Relaxed structures: UNiP2

Superlattices of UNiP2 and UCuP2 were built with (100) interfaces. Each has n planes of Ni and then n of Cu, and n was varied. Each stands free: its atoms and lattice relaxed, so the two kinds of layer share one in-plane lattice. The two pure crystals are given unstrained, in the same structure.

U2CuNiP4 (P-4m2), 1 + 1 superlattice, spin-polarized, relaxed in r2SCAN (doubtful):
{"group": "P-4m2", "cell": {"a": 3.719, "c": 9.597}, "sites": [["Cu", "1a", 0, 0, 0], ["Ni", "1b", 0.5, 0.5, 0], ["P", "1c", 0.5, 0.5, 0.5], ["P", "1d", 0, 0, 0.5], ["P", "2g", 0, 0.5, 0.1469], ["U", "2g", 0, 0.5, 0.7311]]}

UCuP2 (P4/nmm), spin-polarized, relaxed in r2SCAN:
{"group": "P4/nmm", "origin": 2, "cell": {"a": 3.748, "c": 9.744}, "sites": [["Cu", "2a", 0.25, 0.75, 0], ["P", "2b", 0.25, 0.75, 0.5], ["P", "2c", 0.25, 0.25, 0.152], ["U", "2c", 0.25, 0.25, 0.7263]]}
